Crystal record: PtNi2CuAl2 (P4mm)

The starting structure is that of NiAl (Pm-3m), with 1/3 of the Ni replaced by Cu and 1/3 of the Al replaced by Pt in one ordered arrangement.

Method
The geometry is from PBE (VASP, 500 eV cutoff) under symmetry constraints. Values from the machine-learned potential PET-OMat-S follow a separate relaxation.

Computing times, on virtual CPUs of a shared server
Method | k-points | One run
PBE (VASP) | 12×12×4 | not given
r2SCAN (GPAW) | 12×12×4 | 3.7 min on 6 CPUs
PET-OMat-S | n/a | under 1 s on 1 CPU
One run is the wall time to compute the 6-atom cell from scratch, at fixed geometry with those k-points, plus any analysis of its bands, orbitals and charges, which differs between methods.

The properties listed below are for a state with no moment on Ni. The plasma energy is the unscreened one, from the bands' slopes on the Fermi surface, which was sampled on a fine grid of its own, and not on the k-mesh. It is not the plasmon's energy, which is shifted by transitions between bands. Among metals that have been measured, Drude fits to optical data mostly come within 10% of such values for simple and noble metals. They are up to about 40% lower for transition metals and their compounds, and lower still for strongly correlated ones. The mean over directions is a root mean square. Spin-orbit coupling can matter with Pt: in tests on metals with 5d elements, it lowered the plasma energy by 5% typically and 17% at most. The product ρλ of resistivity and mean free path follows from the Fermi surface alone, which was sampled on a fine grid of its own, and not on the k-mesh. It assumes one mean free path λ for all electrons, and gives neither ρ nor λ by itself. The smaller it is, the less resistivity a thin film's or wire's surfaces add. As a guide to real films it is rough: among metals that have been measured, fits to resistivity against thickness match it for some, and are larger for most, at times tenfold. The mean over directions is a harmonic one. Spin-orbit coupling can matter with Pt: in tests on W and Pt, it raised ρλ by 10 to 25%.

Structure
The crystal is tetragonal (P4mm). Its primitive cell in extended XYZ format, in Å:
6
Lattice="2.9504 0 0 0 2.9504 0 0 0 8.7571" pbc="T T T"
Al 1.475 1.475 1.379
Al 1.475 1.475 7.298
Ni 0 0 0.012
Ni 0 0 6.029
Cu 0 0 2.789
Pt 1.475 1.475 4.386

Properties
Formation energy (eV/atom): PBE gives −0.446, PET-OMat-S gives −0.441
Volume per atom (Å³): PBE gives 12.71, PET-OMat-S gives 12.63
Drude plasma energy (mean over directions), in eV: PBE gives 5.22
Resistivity times mean free path, ρλ (mean over directions), in 10⁻¹⁶ Ω m²: PBE gives 10.1

It has no band gap in PBE. The force field EAM has no result, as it relaxes the crystal to another structure.

Stability
At 0 K, PET-OMat-S finds it unstable, with imaginary vibration in a supercell of 24 atoms (down to 39i cm⁻¹).